Trigonal MnN2O2 from first principles

The starting structure is a calculated one from the Alexandria database (agm005958371).

VASP relaxed the cell in r2SCAN+rVV10, with PBE PAW potentials (N, O, Mn_pv), a 520 eV cutoff, Gaussian smearing of 0.1 eV. That geometry also served for G0W0@r2SCAN (VASP).

Computing times, on virtual CPUs of a shared Intel Xeon server
Method | k-points | One run
r2SCAN+rVV10 (VASP) | 9×9×3 | not given
rSCAN (VASP) | 9×9×3 | not given
r2SCAN+rVV10+SOC (VASP) | 9×9×3 | not given
TASK (VASP) | 9×9×3 | not given
CAM-B3LYP (VASP) | 5×5×2 | not given
HSE06 (VASP) | 10×10×4 | not given
G0W0@r2SCAN (VASP) | 7×7×2 | not given
evGW@r2SCAN (VASP) | 6×6×2 | not given
RPA@r2SCAN (VASP) | n/a | not given
PBEsol+DMFT (w2dynamics) | 18×18×6 | 12 min on 8 CPUs
One run is the wall time to compute the 5-atom cell from scratch, at fixed geometry with those k-points, plus any analysis of its bands, orbitals and charges, which differs between methods. HSE06 (VASP) takes its exact exchange from every second k-point along each axis. The RPA's time for a cell covers about twenty starts of its program, on the primitive cell and several k-meshes, which count as one run. DMFT's k-points and times are for primitive cells, which can have fewer atoms, and one run covers its bands and all the iterations of its loop.

A machine-learned potential finds that this structure, once disturbed, distorts and gains at least 38 meV per atom. The G0W0@r2SCAN gap is rough, as its basis and k-mesh aren't fully converged. The formation energy's elemental references include antiferromagnetic fcc Mn. Bulk MnN2O2 was computed with parallel spins. At its relaxed geometry under rev-vdW-DF2, the lower of two antiparallel starts ends within 15 meV per magnetic atom, so the true order is left open.

data_MnN2O2
_symmetry_space_group_name_H-M 'P-3m1'
_symmetry_Int_Tables_number 164
_cell_length_a 2.904
_cell_length_b 2.904
_cell_length_c 8.219
_cell_angle_alpha 90
_cell_angle_beta 90
_cell_angle_gamma 120
loop_
_atom_site_label
_atom_site_fract_x
_atom_site_fract_y
_atom_site_fract_z
N1 0 0 0.4327
O1 0.3333 0.6667 0.1128
Mn1 0 0 0

The RPA's numerical error is about 5 meV per atom in a crystal with a clear gap and 15 in one without (40 in a magnetic metal), or at times three times that, so it doesn't resolve smaller differences. Its formation energies count from magnetic elements whose own energies can be 0.1 to 0.2 eV per atom off. In RPA@r2SCAN (VASP), at the r2SCAN+rVV10 geometry, this crystal's formation energy from the elements is −1.026 eV/atom.

Band gap (eV): r2SCAN+rVV10 gives 2.09, G0W0@r2SCAN gives 3.36
Formation energy (eV/atom): r2SCAN+rVV10 gives −1.165
Spin moment per atom (μB): r2SCAN+rVV10 gives 0.60
Volume per atom (Å³): r2SCAN+rVV10 gives 12.01

In r2SCAN+rVV10 the valence edge is mainly Mn d and O p; the conduction edge is mainly Mn d. evGW@r2SCAN tends to overestimate gaps. The self-consistent evGW@r2SCAN in the program VASP gives a band gap of 4.48 eV. CAM-B3LYP typically makes a semiconductor's gap 2.5 eV too wide. The hybrid CAM-B3LYP in the program VASP disagrees on the band gap, giving 6.70 eV. LDA in the program Quantum ESPRESSO disagrees on the band gap, giving 0.61 eV. Dynamical mean-field theory (PBEsol+DMFT in w2dynamics; U = 6.8 eV and J = 0.76 eV on Mn d; a static U of 6 eV on N p and 8 eV on O p) describes the paramagnet at 600 K. Such results depend on U and J, and a gap is typically 0.6 eV off. The paramagnet is an insulator, whose states are 54% Mn d just below the gap and 73% just above. It has a gap of about 2.1 eV and unscreened d moments of up to 3.0 μB.